Relaxed structures: NaTaO3

Films of NaTaO3 with (11-20) faces were cut to different thicknesses. Each has the bulk's composition, and bare surfaces. The in-plane lattice was held at the bulk's, and all atoms relaxed.

The (11-20) surface of NaTaO3 (R3c), 5.5 Å film, relaxed in PBEsol:
20
Lattice="7.7983 0 0 -0.062 5.5358 0 0 0 18.1645" pbc="T T F"
O 7.718 1.528 6.954
O 3.828 4.132 6.954
Na 1.905 0.063 7.134
Na 5.804 0.063 7.128
O 3.836 1.104 8.035
O 7.71 4.557 8.035
Ta 7.721 2.655 8.351
Ta 3.825 3.006 8.351
O 1.874 2.83 8.553
O 5.773 2.83 8.586
O 1.905 0.062 9.611
O 5.804 0.062 9.579
Ta 3.856 0.238 9.814
Ta 7.69 5.423 9.814
O 7.741 1.789 10.13
O 3.805 3.871 10.13
Na 1.874 2.831 11.03
Na 5.773 2.831 11.037
O 3.859 1.364 11.21
O 7.687 4.296 11.21

The (11-20) surface of NaTaO3 (R3c), 8.2 Å film, relaxed in PBEsol:
30
Lattice="7.7983 0 0 -0.062 5.5358 0 0 0 20.9106" pbc="T T F"
O 7.662 1.24 6.714
O 3.881 4.425 6.721
Na 1.905 0.065 7.33
Na 5.805 0.064 7.526
O 1.875 2.827 7.529
Ta 7.747 2.638 7.848
O 5.773 2.83 7.844
Ta 3.8 3.024 7.85
O 3.725 1.096 8.761
O 0.024 4.565 8.755
O 0.065 1.795 9.495
O 3.683 3.863 9.499
O 5.804 0.061 10.251
Na 5.773 2.828 10.361
Ta 3.855 0.062 10.456
Ta 7.754 0.062 10.454
Na 1.874 2.828 10.549
O 1.905 0.061 10.659
O 3.964 1.795 11.416
O 7.582 3.863 11.412
O 7.624 1.096 12.15
O 3.923 4.565 12.155
Ta 3.848 2.638 13.063
O 1.873 2.83 13.066
Ta 7.699 3.024 13.061
Na 1.906 0.064 13.384
O 5.774 2.827 13.381
Na 5.804 0.065 13.58
O 3.763 1.24 14.196
O -0.018 4.425 14.19

The (11-20) surface of NaTaO3 (R3c), 11.0 Å film, relaxed in PBEsol:
40
Lattice="7.7983 0 0 -0.062 5.5358 0 0 0 23.6568" pbc="T T F"
O 7.721 1.167 6.696
O 3.854 4.491 6.695
Na 1.907 0.048 7.249
Na 5.807 0.074 7.348
O 1.873 2.852 7.592
O 5.773 2.809 7.734
Ta 7.74 2.546 7.859
Ta 3.814 3.114 7.859
O 3.769 1.167 8.727
O 7.745 4.494 8.728
O 0.011 1.702 9.491
O 3.76 3.959 9.491
O 5.8 0.076 10.411
Ta 3.845 0.272 10.41
Ta 7.689 5.389 10.41
Na 5.774 2.82 10.543
O 1.901 0.052 10.586
Na 1.875 2.84 10.605
O 3.881 1.81 11.522
O 7.651 3.852 11.522
O 7.682 1.084 12.135
O 3.85 4.578 12.135
Na 1.906 0.072 13.052
Na 5.805 0.052 13.113
O 1.87 2.819 13.071
Ta 7.72 2.622 13.247
O 5.769 2.844 13.245
Ta 3.814 3.04 13.247
O 3.791 1.191 14.166
O -0.02 4.47 14.166
O 7.776 1.726 14.929
O 3.738 3.935 14.93
Ta 3.845 0.346 15.798
Ta 7.709 5.314 15.798
O 5.804 0.041 15.923
O 1.904 0.084 16.065
Na 5.776 2.842 16.309
Na 1.876 2.816 16.408
O 3.885 1.723 16.962
O 7.69 3.935 16.961
